Relaxed structures: BaMoSbO6

One point defect at a time was put into BaMoSbO6: O interstitial; Sb interstitial; Ba interstitial. The perfect cell has 27 atoms. Its lattice was held, and the atoms relaxed.

A neutral O interstitial in BaMoSbO6 (P312), 27-atom cell, relaxed in r2SCAN:
28
Lattice="2.6865 -4.6532 -5.6319 -5.373 0 -5.6319 2.6865 4.6532 -5.6319" pbc="T T T"
O -1.288 -1.938 -12.97
O 2.078 -0.039 -12.996
O -1.181 2.009 -12.958
Ba -0.073 0.021 -11.343
O 3.085 -0.013 -9.703
O 0.979 -1.805 -9.588
O 0.943 1.87 -9.621
O -1.618 2.679 -9.567
O -1.747 -2.775 -9.487
O -2.057 -0.089 -9.545
Mo 2.63 -1.531 -8.592
Sb 2.638 1.595 -8.586
Sb -0.078 -3.117 -8.472
Mo -0.134 3.07 -8.467
Sb -2.846 1.396 -8.367
Mo -2.741 -1.46 -8.346
O 1.601 -2.795 -7.461
O 2.172 0.002 -7.446
O 1.517 2.794 -7.443
O -1.125 -1.961 -7.284
O -1.135 2.091 -7.252
O -2.461 -0.069 -6.963
Ba -0.024 -0.059 -5.555
O 1.184 -2.094 -4.115
O 1.042 2.189 -4.107
O -2.275 -0.028 -3.952
O 1.088 -0.043 -2.78
Ba 0.066 0.006 -0.155

A neutral O interstitial in BaMoSbO6 (P312), 27-atom cell, relaxed in PBEsol:
28
Lattice="2.6891 -4.6577 -5.5664 -5.3782 0 -5.5664 2.6891 4.6577 -5.5664" pbc="T T T"
O -1.312 -1.924 -12.791
O 2.058 -0.052 -12.837
O -1.172 2.01 -12.792
Ba -0.077 0.034 -11.211
O 3.123 -0.018 -9.591
O 0.975 -1.78 -9.474
O -2.069 -0.116 -9.464
O 0.938 1.866 -9.526
O -1.596 2.684 -9.492
O -1.762 -2.79 -9.385
Mo 2.628 -1.526 -8.476
Sb 2.648 1.602 -8.49
Sb -0.078 -3.122 -8.371
Mo -0.134 3.07 -8.375
Mo -2.737 -1.46 -8.254
Sb -2.858 1.398 -8.27
O 1.614 -2.809 -7.357
O 1.522 2.819 -7.353
O 2.15 0.003 -7.347
O -1.129 -1.953 -7.182
O -1.121 2.092 -7.154
O -2.457 -0.082 -6.865
Ba -5.293 -0.005 -5.736
Ba -0.029 -0.059 -5.478
O 1.196 -2.081 -4.088
O 1.015 2.191 -4.073
O -2.261 -0.034 -3.917
O 1.078 -0.052 -2.742

A neutral Sb interstitial in BaMoSbO6 (P312), 27-atom cell, relaxed in r2SCAN:
{"group": "R3", "cell": {"a": 9.306, "c": 16.896}, "sites": [["Ba", "3a", 0, 0, 0.3746], ["Ba", "3a", 0, 0, 0.6678], ["Ba", "3a", 0, 0, 0.9862], ["Mo", "9b", 0.0005, 0.3478, 0.1706], ["O", "9b", 0.0495, 0.5255, 0.0946], ["O", "9b", 0.0721, 0.5204, 0.4336], ["O", "9b", 0.0981, 0.899, 0.1154], ["O", "9b", 0.1926, 0.3915, 0.9063], ["O", "9b", 0.1984, 0.7956, 0.5671], ["O", "9b", 0.2104, 0.432, 0.2173], ["Sb", "3a", 0, 0, 0.1924], ["Sb", "9b", 0.0023, 0.6571, 0.4971]]}

A neutral Ba interstitial in BaMoSbO6 (P312), 27-atom cell, relaxed in r2SCAN:
{"group": "R32", "cell": {"a": 9.306, "c": 16.896}, "sites": [["Ba", "6c", 0, 0, 0.0923], ["Ba", "6c", 0, 0, 0.3358], ["Mo", "9e", 0, 0.3213, 0.5], ["O", "18f", 0.0321, 0.5136, 0.7576], ["O", "18f", 0.0658, 0.5282, 0.0988], ["O", "18f", 0.1023, 0.2145, 0.7879], ["Sb", "9e", 0, 0.6693, 0.5]]}

A neutral Ba interstitial in BaMoSbO6 (P312), 27-atom cell, relaxed in PBEsol:
{"group": "R32", "cell": {"a": 9.315, "c": 16.699}, "sites": [["Ba", "6c", 0, 0, 0.1645], ["Ba", "6c", 0, 0, 0.4071], ["Mo", "9d", 0, 0.3202, 0], ["O", "18f", 0.033, 0.5072, 0.2559], ["O", "18f", 0.0703, 0.5299, 0.5975], ["O", "18f", 0.0895, 0.2092, 0.2894], ["Sb", "9d", 0, 0.6687, 0]]}
